Relaxed structures: CoNiAl2

The amount of Cu in CoNiAl2 was varied, by putting it in place of one Ni atom in cells of 32 and 16 atoms. In each cell the atoms and the lattice relaxed.

CoNiAl2 (P2/m), spin-polarized, relaxed in PBE (VASP):
{"group": "P2/m", "cell": {"a": 4.211, "b": 2.715, "c": 4.721, "beta": 112.15}, "sites": [["Al", "1e", 0.5, 0.5, 0], ["Al", "1g", 0.5, 0, 0.5], ["Co", "1a", 0, 0, 0], ["Ni", "1f", 0, 0.5, 0.5]]}

Cu substituting for Ni in CoNiAl2 (P2/m), 12.5% Cu, spin-polarized, relaxed in PBE (VASP):
{"group": "C2/m", "cell": {"a": 10.024, "b": 10.877, "c": 7.422, "beta": 96.94}, "sites": [["Al", "2c", 0, 0, 0.5], ["Al", "2d", 0, 0.5, 0.5], ["Al", "4e", 0.25, 0.25, 0], ["Al", "4h", 0, 0.2502, 0.5], ["Al", "4i", 0.2464, 0.5, 0.9994], ["Al", "8j", 0.1248, 0.3751, 0.25], ["Al", "8j", 0.1273, 0.1265, 0.2537], ["Co", "8j", 0.1243, 0.3748, 0.7502], ["Co", "8j", 0.125, 0.1244, 0.75], ["Cu", "2a", 0, 0, 0], ["Ni", "2b", 0, 0.5, 0], ["Ni", "4f", 0.25, 0.25, 0.5], ["Ni", "4g", 0, 0.2493, 0], ["Ni", "4i", 0.2496, 0.5, 0.4994]]}

Cu substituting for Ni in CoNiAl2 (P2/m), 25% Cu, spin-polarized, relaxed in PBE (VASP):
{"group": "C2/m", "cell": {"a": 10.051, "b": 5.452, "c": 7.412, "beta": 96.77}, "sites": [["Al", "2a", 0, 0, 0], ["Al", "2b", 0, 0.5, 0], ["Al", "4i", 0.2462, 0.5, 0.4994], ["Al", "8j", 0.1271, 0.2528, 0.7539], ["Co", "8j", 0.1243, 0.2493, 0.2501], ["Cu", "2c", 0, 0, 0.5], ["Ni", "2d", 0, 0.5, 0.5], ["Ni", "4i", 0.2497, 0, 0.9986]]}
